Relaxed structures: InGaAs2

One point defect at a time was put into InGaAs2: In-on-Ga antisite; As vacancy; In vacancy. The perfect cell has 32 atoms. Its lattice was held, and the atoms relaxed.

A neutral In-on-Ga antisite in InGaAs2 (P-4m2), 32-atom cell, relaxed in PBEsol (GPAW):
{"group": "I-42m", "cell": {"a": 11.752, "c": 11.808}, "sites": [["As", "8i", 0.1237, 0.1237, 0.3833], ["As", "8i", 0.1315, 0.1315, 0.8783], ["As", "16j", 0.1243, 0.3747, 0.1148], ["Ga", "2b", 0, 0, 0.5], ["Ga", "4c", 0, 0.5, 0], ["Ga", "8i", 0.2475, 0.2475, 0.4995], ["In", "2a", 0, 0, 0], ["In", "16j", 0.0001, 0.2522, 0.2515]]}

A neutral In vacancy in InGaAs2 (P-4m2), 32-atom cell, spin-polarized, relaxed in PBEsol (GPAW):
{"group": "I-42m", "cell": {"a": 11.752, "c": 11.808}, "sites": [["As", "8i", 0.101, 0.101, 0.873], ["As", "8i", 0.131, 0.131, 0.3716], ["As", "16j", 0.124, 0.3717, 0.1357], ["Ga", "16j", 0.0029, 0.2438, 0.7497], ["In", "2b", 0, 0, 0.5], ["In", "4c", 0, 0.5, 0], ["In", "8i", 0.2359, 0.2359, 0.9972]]}
